Relaxed structures: W2C

Films of W2C with (010) faces were cut to different thicknesses. Each has the bulk's composition, and bare surfaces. The in-plane lattice was held at the bulk's, and all atoms relaxed.

The (010) surface of W2C (Pbcn), 6.0 Å film, relaxed in PBEsol:
12
Lattice="5.1818 0 0 0 4.7134 0 0 0 17.5071" pbc="T T F"
C 1.295 0 6.421
W 2.902 1.247 6.735
W 4.87 3.467 6.735
W 0.422 1.282 7.888
W 2.169 3.431 7.888
C 3.886 0 8.011
C 1.295 2.357 9.497
W 3.013 1.074 9.62
W 4.76 3.639 9.62
W 0.312 1.11 10.772
W 2.279 3.603 10.772
C 3.886 2.357 11.086

The (010) surface of W2C (Pbcn), 9.1 Å film, relaxed in PBEsol:
18
Lattice="5.1818 0 0 0 4.7134 0 0 0 20.5272" pbc="T T F"
C 1.295 0 6.415
W 2.874 1.258 6.735
W 4.899 3.456 6.735
W 0.405 1.265 7.925
W 2.186 3.449 7.925
C 3.886 0 7.955
W 3.055 1.122 9.544
C 1.295 2.357 9.497
W 4.718 3.591 9.544
W 0.464 1.122 10.983
C 3.886 2.357 11.031
W 2.127 3.591 10.983
C 1.295 0 12.572
W 2.996 1.265 12.602
W 4.777 3.449 12.602
W 0.283 1.258 13.793
W 2.308 3.456 13.793
C 3.886 0 14.112

The (010) surface of W2C (Pbcn), 12.1 Å film, relaxed in PBEsol:
24
Lattice="5.1818 0 0 0 4.7134 0 0 0 23.5473" pbc="T T F"
C 1.295 0 6.406
W 2.871 1.254 6.725
W 4.902 3.459 6.725
C 3.886 0 7.946
W 0.408 1.26 7.924
W 2.183 3.453 7.924
W 3.037 1.124 9.532
C 1.295 2.357 9.496
W 4.736 3.589 9.532
W 0.436 1.159 11.02
C 3.886 2.357 10.992
W 2.155 3.554 11.02
W 3.027 1.197 12.527
W 4.746 3.516 12.527
C 1.295 0 12.555
W 0.446 1.233 14.016
W 2.145 3.481 14.016
C 3.886 0 14.051
W 2.998 1.096 15.624
C 1.295 2.357 15.601
W 4.774 3.617 15.624
W 0.28 1.103 16.823
W 2.311 3.611 16.823
C 3.886 2.357 17.142
